Trigonal TiHf4 from first principles

This crystal was derived from TiTa4 (R-3m) by replacing Ta by Hf.

We optimised the atoms and lattice with plane-wave PBEsol in our DFT code, keeping the symmetry. We then ran the hybrid HSE06 (our DFT code) on the result.

Computing times, on virtual CPUs of a shared AMD EPYC server
Method | k-points | One run
PBEsol (our DFT code) | 10×10×10 | 82 s on 1 CPU
r2SCAN (our DFT code) | 10×10×10 | 93 s on 2 CPUs
TASK (VASP) | 10×10×10 | not given
HSE06 (our DFT code) | 8×8×8 | 62 s on 16 CPUs
PBEsol+DMFT (w2dynamics) | 10×10×10 | not given
One run is the wall time to compute the 5-atom cell from scratch, at fixed geometry with those k-points, plus any analysis of its bands, orbitals and charges, which differs between methods. DMFT's k-points and times are for primitive cells, which can have fewer atoms, and one run covers its bands and all the iterations of its loop.

A machine-learned potential finds that this structure, once disturbed, distorts and gains at least 140 meV per atom. PBEsol: This metal's shear constants change too much with the k-mesh or smearing to give. The plasma energy is the unscreened one, from the bands' slopes on the Fermi surface, which was sampled on a fine grid of its own, and not on the k-mesh. It is not the plasmon's energy, which is shifted by transitions between bands. Among metals that have been measured, Drude fits to optical data mostly come within 10% of such values for simple and noble metals. They are up to about 40% lower for transition metals and their compounds, and lower still for strongly correlated ones. The mean over directions is a root mean square. Spin-orbit coupling can matter with Hf: in tests on metals with 5d elements, it lowered the plasma energy by 5% typically and 17% at most. HSE06 tends to make a metal's bands too wide and its moments too large, so a GGA is often nearer to measurement. Bulk TiHf4 was computed with parallel spins. At its relaxed geometry under PBEsol, the lower of two antiparallel starts ends within 15 meV per magnetic atom, so the true order is left open.

The crystal is trigonal (R-3m). Its primitive cell in JSON:
{"lattice_angstrom": [[2.4345, 1.4055, 4.9809], [-2.4345, 1.4055, 4.9809], [0.0, -2.8111, 4.9809]], "species": ["Ti", "Hf", "Hf", "Hf", "Hf"], "fractional": [[0.0, 0.0, 0.0], [0.1918, 0.1918, 0.1918], [0.8082, 0.8082, 0.8082], [0.3981, 0.3981, 0.3981], [0.6019, 0.6019, 0.6019]]}

Property | PBEsol | HSE06
Formation energy (eV/atom) | 0.161 | n/a
Spin moment per atom (μB) | 0.29 | 0.80
Volume per atom (Å³) | 20.45 | n/a
Drude plasma energy (mean over directions), in eV | 4.47 | n/a

It has no band gap in PBEsol, and the states at the Fermi level are mainly Hf d and Ti d. It has none in HSE06 either. In VASP, PBEsol converged to another spin state. All-electron LDA in the program FLEUR disagrees on the spin moment per atom, giving 0.00 μB. LDA in the program VASP disagrees on the spin moment per atom, giving 0.00 μB. Local-orbital PBEsol in the program CP2K has no result, as it didn't converge within the allowed steps. Dynamical mean-field theory (PBEsol+DMFT in w2dynamics; U = 3.7 eV and J = 0.57 eV on Ti d) describes the paramagnet at 600 K. Such results depend on U and J. The paramagnet is a Fermi liquid. It has a mass enhancement of 1.2 and no large unscreened d moment.

At 0 K, PBEsol finds it unstable against strain. In PBEsol it is unstable against its elements.